Relaxed structures from a DFT study of interstitial N in HfO2 (Pca21)

They can include metastable forms and reference structures, such as a clean host or a free molecule. Learned potentials proposed many of the starting structures, and made any amorphous part.

A periodic cell (Hf32NO64, charge -2, net moment 1 μB), relaxed in DD-RSH-CAM:
97
Lattice="10.4923 0 0 5.2462 -10.0601 0 5.2462 0 -10.1175" pbc="T T T"
Hf 13.323 -6.219 -10.079
Hf 18.549 -6.214 -10.107
Hf 15.877 -3.764 -10.016
O 14.563 -9.884 -8.891
O 19.784 -9.904 -8.901
O 12.003 -5.153 -8.854
O 14.718 -5.076 -8.932
O 9.365 -4.875 -8.865
N 14.146 -2.584 -8.857
O 6.689 -0.167 -8.924
O 11.921 -0.201 -8.946
O 17.265 -5.188 -8.84
O 11.241 -7.869 -8.368
O 16.516 -7.903 -8.378
O 13.868 -7.268 -8.309
O 8.623 -7.239 -8.32
O 6.097 -2.836 -8.256
O 11.224 -2.844 -8.322
O 8.647 -2.172 -8.342
Hf 18.239 -8.966 -7.616
Hf 12.953 -8.923 -7.618
Hf 15.654 -6.255 -7.595
Hf 10.381 -6.212 -7.588
Hf 7.78 -3.853 -7.585
Hf 4.961 -1.252 -7.563
Hf 10.37 -1.146 -7.62
Hf 12.973 -3.682 -7.496
O 13.4 -1.597 -7.24
O 14.339 -9.881 -6.37
O 14.382 -4.812 -6.366
O 6.487 -0.207 -6.38
O 11.663 -0.09 -6.352
O 9.195 -9.714 -6.291
O 6.515 -5.232 -6.335
O 11.735 -5.222 -6.326
O 9.131 -4.855 -6.329
O 7.176 -7.861 -5.829
O 12.433 -7.883 -5.816
O 9.846 -7.162 -5.777
O 15.045 -7.184 -5.792
O 7.241 -2.905 -5.77
O 9.844 -2.171 -5.823
O 12.434 -2.99 -5.552
O 4.689 -2.14 -5.648
Hf 10.705 -8.89 -5.078
Hf 15.923 -8.857 -5.07
Hf 8.083 -6.228 -5.074
Hf 13.304 -6.173 -5.093
Hf 5.472 -3.894 -5.06
Hf 8.054 -1.179 -5.113
Hf 13.341 -1.194 -5.142
Hf 10.663 -3.877 -5.034
O 14.539 -9.87 -3.856
O 11.942 -0.183 -3.863
O 9.315 -9.908 -3.812
O 6.692 -5.234 -3.803
O 11.921 -5.246 -3.779
O 9.301 -4.869 -3.783
O 14.553 -4.864 -3.817
O 6.693 -0.183 -3.848
O 5.979 -7.893 -3.267
O 11.221 -7.886 -3.26
O 8.604 -7.235 -3.293
O 13.852 -7.21 -3.296
O 5.976 -2.89 -3.276
O 8.595 -2.182 -3.342
O 11.197 -2.886 -3.241
O 3.334 -2.183 -3.235
Hf 7.734 -8.909 -2.558
Hf 12.956 -8.876 -2.573
Hf 5.087 -1.217 -2.561
Hf 10.354 -1.168 -2.617
Hf 5.09 -6.21 -2.531
Hf 10.342 -6.204 -2.499
Hf 7.731 -3.855 -2.544
Hf 12.931 -3.854 -2.518
O 9.091 -9.906 -1.292
O 14.359 -9.869 -1.33
O 6.448 -5.214 -1.272
O 3.827 -4.865 -1.276
O 9.037 -4.877 -1.269
O 1.226 -0.189 -1.328
O 6.456 -0.155 -1.347
O 11.676 -5.193 -1.239
O 7.118 -2.806 -0.854
O 9.805 -2.204 -0.947
O 7.185 -7.9 -0.757
O 12.432 -7.877 -0.769
O 9.788 -7.254 -0.775
O 4.558 -7.217 -0.751
O 1.924 -2.855 -0.709
O 4.556 -2.191 -0.743
Hf 8.094 -1.189 -0.1
Hf 5.453 -8.902 -0.034
Hf 10.69 -8.907 -0.045
Hf 5.47 -3.859 -0.002
Hf 2.817 -1.185 -0.015

A periodic cell (Hf32NO64, charge -1), relaxed in HSE06:
97
Lattice="10.4923 0 0 5.2462 -10.0601 0 5.2462 0 -10.1175" pbc="T T T"
Hf 10.736 -8.881 -10.116
O 12.913 -8.476 -9.96
Hf 13.313 -6.258 -10.042
O 14.558 -9.914 -8.862
O 19.745 -9.853 -8.885
O 11.895 -5.228 -8.864
O 17.15 -5.218 -8.862
O 9.275 -4.829 -8.868
O 11.898 -0.19 -8.888
O 14.539 -4.807 -8.845
O 6.581 -0.32 -8.828
O 11.129 -7.908 -8.252
O 16.422 -7.895 -8.318
O 8.551 -7.167 -8.299
O 5.932 -2.899 -8.283
O 11.206 -2.872 -8.312
O 8.582 -2.172 -8.326
O 13.816 -2.158 -8.314
O 13.82 -7.072 -8.107
Hf 12.923 -8.864 -7.661
Hf 18.196 -8.886 -7.626
Hf 10.314 -6.176 -7.594
Hf 15.602 -6.179 -7.57
Hf 12.961 -3.867 -7.603
Hf 7.702 -3.838 -7.604
Hf 5.071 -1.17 -7.605
Hf 10.333 -1.186 -7.601
O 9.094 -9.864 -6.363
O 14.332 -9.848 -6.366
O 11.724 -0.187 -6.367
O 6.489 -5.205 -6.315
O 11.721 -5.212 -6.334
O 9.099 -4.82 -6.33
O 14.355 -4.804 -6.309
O 6.474 -0.165 -6.342
O 7.186 -7.895 -5.804
O 12.435 -7.888 -5.786
O 9.805 -7.176 -5.793
O 12.417 -2.862 -5.795
O 7.179 -2.844 -5.789
O 4.563 -2.16 -5.772
O 9.803 -2.152 -5.777
O 15.082 -7.155 -5.737
Hf 10.686 -8.864 -5.087
Hf 15.908 -8.883 -5.107
Hf 8.054 -6.201 -5.071
Hf 13.309 -6.2 -5.074
Hf 5.437 -3.852 -5.05
Hf 10.676 -3.853 -5.059
Hf 8.048 -1.151 -5.084
Hf 13.306 -1.181 -5.102
O 9.299 -9.892 -3.865
O 11.886 -0.214 -3.86
O 14.532 -9.86 -3.827
O 6.685 -5.219 -3.794
O 11.92 -5.212 -3.805
O 9.294 -4.837 -3.794
O 14.551 -4.842 -3.784
O 6.669 -0.178 -3.816
O 5.966 -7.882 -3.322
O 11.21 -7.889 -3.256
O 8.624 -7.225 -3.324
O 13.824 -7.191 -3.253
O 5.966 -2.861 -3.255
O 11.203 -2.865 -3.25
O 3.332 -2.164 -3.272
O 8.577 -2.161 -3.26
Hf 7.707 -8.915 -2.66
Hf 5.092 -1.164 -2.562
Hf 10.321 -1.169 -2.551
Hf 12.963 -8.881 -2.539
Hf 5.09 -6.215 -2.516
Hf 10.324 -6.202 -2.529
Hf 7.708 -3.861 -2.511
Hf 12.957 -3.845 -2.525
O 9.132 -9.864 -1.358
O 14.359 -9.875 -1.297
O 6.425 -5.159 -1.282
O 11.709 -5.208 -1.276
O 9.075 -4.866 -1.255
O 3.826 -4.84 -1.268
O 1.254 -0.205 -1.312
O 6.485 -0.195 -1.292
N 7.062 -7.75 -0.965
O 12.404 -7.903 -0.727
O 4.49 -7.211 -0.725
O 9.825 -7.179 -0.705
O 1.931 -2.846 -0.711
O 7.172 -2.846 -0.715
O 4.54 -2.152 -0.747
O 9.795 -2.171 -0.737
Hf 10.657 -8.901 -0.028
Hf 13.283 -6.208 -0.009
Hf 10.671 -3.85 -0.001
Hf 5.409 -3.837 -0.014
Hf 8.055 -1.153 -0.019
Hf 2.796 -1.107 -0.031

A periodic cell (Hf32NO64, charge -1), relaxed in DD-RSH-CAM:
97
Lattice="10.4923 0 0 5.2462 -10.0601 0 5.2462 0 -10.1175" pbc="T T T"
Hf 10.735 -8.878 -10.109
Hf 15.914 -3.85 -10.112
O 12.901 -8.467 -9.964
Hf 13.316 -6.261 -10.033
O 14.559 -9.92 -8.866
O 19.754 -9.864 -8.882
O 11.905 -5.217 -8.861
O 17.16 -5.208 -8.857
O 9.285 -4.84 -8.865
O 11.908 -0.179 -8.885
O 14.549 -4.819 -8.841
O 6.588 -0.31 -8.82
O 11.139 -7.898 -8.261
O 16.434 -7.887 -8.328
O 8.561 -7.176 -8.31
O 5.942 -2.891 -8.295
O 11.216 -2.861 -8.324
O 8.592 -2.18 -8.336
O 13.828 -2.167 -8.325
O 13.835 -7.083 -8.118
Hf 12.924 -8.861 -7.654
Hf 18.199 -8.884 -7.617
Hf 10.316 -6.179 -7.585
Hf 15.605 -6.183 -7.562
Hf 12.963 -3.862 -7.597
Hf 7.703 -3.834 -7.597
Hf 5.076 -1.172 -7.599
Hf 10.332 -1.186 -7.597
O 9.084 -9.878 -6.361
O 14.324 -9.857 -6.362
O 11.713 -0.176 -6.366
O 6.48 -5.193 -6.313
O 11.712 -5.199 -6.332
O 9.09 -4.832 -6.329
O 14.345 -4.816 -6.309
O 6.465 -0.154 -6.338
O 7.176 -7.885 -5.814
O 12.426 -7.878 -5.795
O 9.796 -7.187 -5.802
O 12.408 -2.851 -5.806
O 7.169 -2.833 -5.8
O 4.552 -2.17 -5.783
O 9.794 -2.16 -5.788
O 15.074 -7.165 -5.744
Hf 10.685 -8.863 -5.08
Hf 15.909 -8.882 -5.097
Hf 8.051 -6.204 -5.065
Hf 13.308 -6.202 -5.066
Hf 10.673 -3.85 -5.054
Hf 8.045 -1.154 -5.075
Hf 13.304 -1.182 -5.094
Hf 5.433 -3.849 -5.045
O 9.307 -9.901 -3.859
O 11.898 -0.201 -3.853
O 14.541 -9.872 -3.823
O 6.694 -5.207 -3.793
O 11.93 -5.2 -3.804
O 14.559 -4.852 -3.783
O 9.303 -4.848 -3.793
O 6.678 -0.167 -3.811
O 5.978 -7.873 -3.329
O 11.219 -7.88 -3.266
O 8.634 -7.236 -3.333
O 13.833 -7.202 -3.263
O 5.976 -2.85 -3.268
O 11.213 -2.856 -3.263
O 3.342 -2.174 -3.281
O 8.588 -2.17 -3.271
Hf 7.713 -8.913 -2.647
Hf 5.094 -1.169 -2.553
Hf 12.964 -8.879 -2.53
Hf 5.088 -6.217 -2.51
Hf 10.326 -6.205 -2.522
Hf 7.708 -3.857 -2.505
Hf 12.959 -3.843 -2.518
Hf 10.324 -1.174 -2.543
O 9.123 -9.879 -1.351
O 14.349 -9.889 -1.298
O 11.699 -5.198 -1.274
O 6.411 -5.144 -1.286
O 3.815 -4.852 -1.266
O 9.065 -4.877 -1.256
O 1.247 -0.197 -1.306
O 6.476 -0.183 -1.289
N 7.055 -7.743 -0.964
O 4.53 -2.164 -0.757
O 12.396 -7.892 -0.737
O 4.481 -7.221 -0.734
O 9.819 -7.189 -0.713
O 1.92 -2.839 -0.722
O 7.162 -2.836 -0.727
O 9.785 -2.183 -0.747
Hf 10.658 -8.899 -0.02
Hf 13.281 -6.21 -0.002
Hf 5.407 -3.835 -0.009
Hf 8.053 -1.156 -0.013
Hf 2.791 -1.114 -0.025

A periodic cell (Hf32NO64, charge +2, atomic moments summing to 0.8 μB), relaxed in r2SCAN:
97
Lattice="10.4923 0 0 5.2462 -10.0601 0 5.2462 0 -10.1175" pbc="T T T"
Hf 10.55 -8.951 -10.058
Hf 15.986 -9.043 -10.094
O 12.582 -7.916 -10.098
Hf 18.52 -6.209 -10.107
Hf 10.606 -3.838 -10.094
Hf 13.288 -1.229 -10.113
Hf 13.255 -5.863 -9.899
O 19.724 -9.895 -8.857
O 14.482 -9.837 -8.887
O 17.141 -5.211 -8.86
O 9.249 -4.844 -8.852
O 6.613 -0.206 -8.877
O 11.877 -0.199 -8.875
O 11.836 -5.131 -8.758
O 14.532 -4.739 -8.824
O 16.399 -7.886 -8.345
O 8.538 -7.208 -8.319
O 5.951 -2.854 -8.319
O 11.168 -2.818 -8.289
O 8.552 -2.16 -8.339
O 13.794 -2.143 -8.26
O 11.105 -7.923 -8.208
O 13.786 -7.029 -8.119
Hf 18.165 -8.883 -7.574
Hf 12.913 -8.83 -7.609
Hf 7.682 -3.839 -7.581
Hf 5.087 -1.176 -7.583
Hf 10.265 -1.163 -7.578
Hf 10.28 -6.195 -7.545
Hf 15.581 -6.203 -7.533
Hf 12.911 -3.782 -7.488
O 9.078 -9.863 -6.359
O 11.683 -0.183 -6.364
O 14.301 -9.841 -6.337
O 6.455 -5.205 -6.306
O 11.677 -5.205 -6.287
O 9.056 -4.829 -6.32
O 14.324 -4.813 -6.298
O 6.462 -0.174 -6.342
O 7.15 -7.909 -5.776
O 12.414 -7.887 -5.758
O 9.77 -7.187 -5.785
O 7.147 -2.843 -5.773
O 4.541 -2.184 -5.789
O 9.762 -2.157 -5.786
O 15.064 -7.174 -5.722
O 12.373 -2.857 -5.738
Hf 10.678 -8.865 -5.096
Hf 15.872 -8.904 -5.073
Hf 8.021 -6.207 -5.067
Hf 13.294 -6.202 -5.064
Hf 8.022 -1.16 -5.062
Hf 13.304 -1.19 -5.12
Hf 5.414 -3.865 -5.041
Hf 10.624 -3.839 -5.049
O 9.292 -9.924 -3.883
O 11.858 -0.286 -3.878
O 14.518 -9.873 -3.789
O 6.66 -5.243 -3.764
O 11.886 -5.234 -3.792
O 14.521 -4.852 -3.783
O 9.261 -4.837 -3.801
O 6.644 -0.19 -3.803
O 8.656 -7.251 -3.364
O 3.333 -2.189 -3.279
O 6.014 -7.914 -3.231
O 11.191 -7.897 -3.243
O 13.832 -7.216 -3.233
O 5.964 -2.898 -3.216
O 11.172 -2.887 -3.217
O 8.571 -2.176 -3.229
Hf 7.766 -9.013 -2.807
Hf 10.354 -6.152 -2.637
Hf 5.083 -1.208 -2.562
Hf 12.934 -8.897 -2.543
Hf 5.075 -6.228 -2.533
Hf 7.699 -3.869 -2.52
Hf 12.95 -3.859 -2.544
Hf 10.316 -1.17 -2.528
O 9.114 -9.934 -1.351
O 14.302 -9.878 -1.253
O 11.684 -5.263 -1.261
O 3.824 -4.86 -1.26
O 9.133 -4.882 -1.258
O 6.496 -0.273 -1.275
O 1.239 -0.011 -1.314
O 6.466 -5.278 -1.199
N 8.118 -7.826 -1.048
O 1.917 -2.832 -0.756
O 12.294 -7.875 -0.736
O 9.405 -7.404 -0.697
O 4.576 -7.236 -0.71
O 7.198 -2.954 -0.661
O 4.544 -2.171 -0.725
O 9.807 -2.145 -0.7
Hf 10.714 -3.832 -0.01
Hf 2.78 -1.152 -0.018

A periodic cell (Hf32NO64, atomic moments summing to 0.8 μB), relaxed in r2SCAN:
97
Lattice="10.4923 0 0 5.2462 -10.0601 0 5.2462 0 -10.1175" pbc="T T T"
Hf 13.237 -6.252 -10.1
Hf 18.527 -6.226 -10.095
Hf 10.66 -3.882 -10.097
Hf 15.895 -3.885 -10.109
Hf 8.046 -1.2 -10.105
O 19.8 -9.844 -8.896
O 9.23 -4.799 -8.857
O 11.924 -0.2 -8.857
O 6.665 -0.08 -8.894
O 14.567 -9.918 -8.843
O 10.988 -7.556 -8.841
O 11.925 -5.166 -8.828
O 17.126 -5.228 -8.845
O 14.524 -4.868 -8.838
O 16.414 -7.914 -8.291
O 13.751 -7.245 -8.282
O 11.197 -2.869 -8.294
O 5.953 -2.831 -8.324
O 8.554 -2.15 -8.263
O 13.827 -2.163 -8.306
O 8.516 -7.161 -8.22
Hf 18.182 -8.888 -7.587
N 11.214 -7.936 -7.573
Hf 15.554 -6.218 -7.578
Hf 7.66 -3.851 -7.587
Hf 12.964 -3.856 -7.57
Hf 10.359 -1.209 -7.567
Hf 5.089 -1.14 -7.604
Hf 13.076 -8.999 -7.515
Hf 10.234 -6.091 -7.468
O 9.118 -9.853 -6.347
O 14.391 -9.934 -6.288
O 6.433 -5.231 -6.32
O 11.708 -5.22 -6.284
O 14.321 -4.86 -6.313
O 9.045 -4.816 -6.294
O 6.52 -0.275 -6.321
O 11.737 -0.204 -6.335
O 7.173 -7.913 -5.752
O 15.043 -7.228 -5.783
O 7.159 -2.899 -5.75
O 12.412 -2.862 -5.762
O 4.545 -2.178 -5.803
O 9.801 -2.198 -5.746
O 12.533 -8.014 -5.567
O 9.779 -7.126 -5.589
Hf 10.696 -8.876 -5.07
Hf 13.311 -1.181 -5.067
Hf 15.924 -8.914 -5.046
Hf 8.01 -6.216 -5.011
Hf 13.291 -6.227 -5.028
Hf 5.402 -3.864 -5.049
Hf 10.672 -3.87 -5.01
Hf 8.035 -1.218 -5.034
O 9.293 -9.882 -3.813
O 14.521 -9.9 -3.797
O 6.636 -5.233 -3.774
O 11.904 -5.247 -3.767
O 14.52 -4.861 -3.788
O 9.267 -4.842 -3.763
O 6.646 -0.219 -3.788
O 11.904 -0.222 -3.824
O 3.327 -2.193 -3.253
O 5.935 -7.931 -3.247
O 11.162 -7.927 -3.191
O 8.535 -7.196 -3.194
O 13.811 -7.206 -3.236
O 5.941 -2.876 -3.236
O 11.202 -2.898 -3.224
O 8.563 -2.212 -3.238
Hf 7.714 -8.92 -2.556
Hf 10.305 -1.224 -2.562
Hf 12.922 -8.891 -2.546
Hf 5.056 -6.235 -2.521
Hf 10.298 -6.225 -2.508
Hf 7.681 -3.891 -2.506
Hf 12.953 -3.881 -2.505
Hf 5.071 -1.186 -2.526
O 9.075 -9.894 -1.263
O 14.306 -9.93 -1.311
O 3.829 -4.877 -1.255
O 1.229 -0.281 -1.324
O 6.452 -0.212 -1.265
O 6.433 -5.254 -1.238
O 11.689 -5.243 -1.249
O 9.049 -4.874 -1.238
O 7.149 -7.93 -0.8
O 4.463 -7.279 -0.813
O 12.4 -7.915 -0.694
O 9.767 -7.218 -0.681
O 1.927 -2.894 -0.692
O 7.153 -2.876 -0.712
O 4.532 -2.193 -0.706
O 9.785 -2.195 -0.724
Hf 5.381 -8.992 -0.196
Hf 10.665 -8.906 -0.001
Hf 8.03 -1.2 0

A periodic cell (Hf32NO64, atomic moments summing to 0.7 μB), relaxed in r2SCAN:
97
Lattice="10.4923 0 0 5.2462 -10.0601 0 5.2462 0 -10.1175" pbc="T T T"
Hf 10.667 -8.861 -10.106
Hf 13.284 -6.18 -10.098
Hf 18.518 -6.176 -10.109
Hf 10.657 -3.835 -10.095
Hf 15.859 -3.808 -10.1
O 19.78 -9.98 -8.893
O 14.547 -9.86 -8.856
O 11.854 -5.261 -8.857
O 11.931 -0.215 -8.896
O 17.147 -5.192 -8.838
O 14.547 -4.894 -8.828
O 9.256 -4.832 -8.845
O 13.611 -2.504 -8.841
O 6.698 -0.143 -8.843
O 11.176 -7.91 -8.264
O 16.449 -7.897 -8.306
O 8.576 -7.23 -8.325
O 13.821 -7.191 -8.294
O 5.881 -2.815 -8.283
O 8.546 -2.146 -8.29
O 11.139 -2.899 -8.221
Hf 12.981 -8.851 -7.567
Hf 18.203 -8.919 -7.603
Hf 10.283 -6.208 -7.587
Hf 15.588 -6.204 -7.57
Hf 7.683 -3.841 -7.577
N 13.837 -2.125 -7.573
Hf 10.314 -1.172 -7.587
Hf 12.856 -3.968 -7.467
Hf 5.207 -1.061 -7.516
O 14.359 -9.856 -6.335
O 9.143 -9.785 -6.321
O 6.452 -5.201 -6.313
O 11.667 -5.244 -6.294
O 9.056 -4.829 -6.32
O 14.33 -4.84 -6.284
O 11.742 -0.208 -6.347
O 6.522 -0.127 -6.288
O 7.168 -7.881 -5.802
O 9.783 -7.161 -5.752
O 15.035 -7.198 -5.763
O 7.174 -2.832 -5.782
O 9.797 -2.147 -5.754
O 12.424 -7.861 -5.745
O 12.402 -2.935 -5.587
O 4.664 -2.046 -5.568
Hf 15.933 -8.88 -5.067
Hf 13.32 -1.185 -5.069
Hf 10.657 -8.843 -5.034
Hf 8.026 -6.196 -5.048
Hf 13.296 -6.191 -5.01
Hf 5.421 -3.834 -5.028
Hf 10.632 -3.844 -5.011
Hf 8.056 -1.147 -5.046
O 9.269 -9.842 -3.788
O 14.527 -9.838 -3.824
O 6.651 -5.199 -3.788
O 11.89 -5.218 -3.764
O 9.259 -4.827 -3.774
O 14.527 -4.813 -3.767
O 6.652 -0.16 -3.798
O 11.917 -0.178 -3.814
O 5.95 -7.868 -3.254
O 11.185 -7.848 -3.239
O 8.565 -7.184 -3.235
O 13.826 -7.162 -3.223
O 5.941 -2.855 -3.236
O 11.158 -2.865 -3.195
O 3.294 -2.133 -3.191
O 8.558 -2.129 -3.247
Hf 12.927 -8.835 -2.562
Hf 10.339 -1.14 -2.557
Hf 7.694 -8.874 -2.525
Hf 5.084 -6.178 -2.505
Hf 10.305 -6.169 -2.507
Hf 7.678 -3.824 -2.52
Hf 12.92 -3.834 -2.508
Hf 5.054 -1.168 -2.546
O 9.075 -9.848 -1.264
O 14.343 -9.78 -1.324
O 6.453 -5.184 -1.255
O 1.206 -0.166 -1.262
O 6.438 -0.13 -1.311
O 11.673 -5.186 -1.238
O 3.819 -4.817 -1.249
O 9.055 -4.807 -1.238
O 7.086 -2.781 -0.812
O 9.772 -2.131 -0.802
O 7.155 -7.868 -0.705
O 12.407 -7.866 -0.723
O 4.55 -7.166 -0.693
O 9.777 -7.184 -0.713
O 1.897 -2.842 -0.679
O 4.531 -2.145 -0.695
Hf 8.004 -1.069 -0.196
Hf 10.652 -8.861 -0.001
Hf 2.797 -1.155 0
